CaYPd6Au4 (Immm)

This crystal was modelled from CaPd3Au2 (P6/mmm) by replacing 50% of the Ca by Y in an ordered pattern.

r2SCAN: meta-GGA DFT (our DFT code), gave the structure
HSE06: hybrid DFT (our DFT code), relaxed for itself
PBEsol: plane-wave DFT (our DFT code), relaxed for itself
MACE-MPA-0: machine-learned potential, relaxed for itself

Computing times, on virtual CPUs of a shared AMD EPYC server
Method | k-points | One run
r2SCAN (our DFT code) | 7×7×7 | 76 s on 2 CPUs
PBEsol (our DFT code) | 7×7×7 | 1.8 min on 1 CPU
MS-PBEl (VASP) | 7×7×7 | not given
r2SCAN+SOC (our DFT code) | 7×7×7 | 80 s on 6 CPUs
HSE06 (our DFT code) | 7×7×7 | 58 s on 16 CPUs
MACE-MPA-0 | n/a | under 1 s on 1 CPU
One run is the wall time to compute the 12-atom cell from scratch, at fixed geometry with those k-points, plus any analysis of its bands, orbitals and charges, which differs between methods.

A machine-learned potential finds that this structure, once disturbed, distorts and gains at least 10 meV per atom. HSE06 tends to make a metal's bands too wide and its moments too large, so a GGA is often nearer to measurement. The density of states is a broadened average over interpolated bands, and can be 20% or more from the value at the Fermi level itself.

The crystal is orthorhombic, Immm (No. 71), with a = 5.377 Å, b = 9.017 Å, c = 9.313 Å. Its sites are Y 2a (0, 0, 0); Ca 2d (0, 1/2, 0); Pd 4h (0, 0.250, 1/2), 8k (1/4, 1/4, 1/4); Au 4i (0, 0, 0.331), 4j (1/2, 0, 0.165).

Formation energy (eV/atom): r2SCAN gives −0.526, HSE06 gives −0.561, PBEsol gives −0.478, MACE-MPA-0 gives −0.483
Volume per atom (Å³): r2SCAN gives 18.82, HSE06 gives 18.96, PBEsol gives 18.36, MACE-MPA-0 gives 19.34
Bulk modulus (GPa): PBEsol gives 141, MACE-MPA-0 gives 111
Density of states within 0.4 eV of E_F (states/eV per atom): r2SCAN gives 0.46, HSE06 gives 0.33, PBEsol gives 0.52
Shear modulus (GPa): PBEsol gives 54, MACE-MPA-0 gives 43
Debye temperature from elasticity (K): PBEsol gives 273, MACE-MPA-0 gives 244

It has no band gap in r2SCAN. It has none in HSE06 either.

At 0 K, r2SCAN finds it unstable, with imaginary vibration at the zone centre (down to 53i cm⁻¹).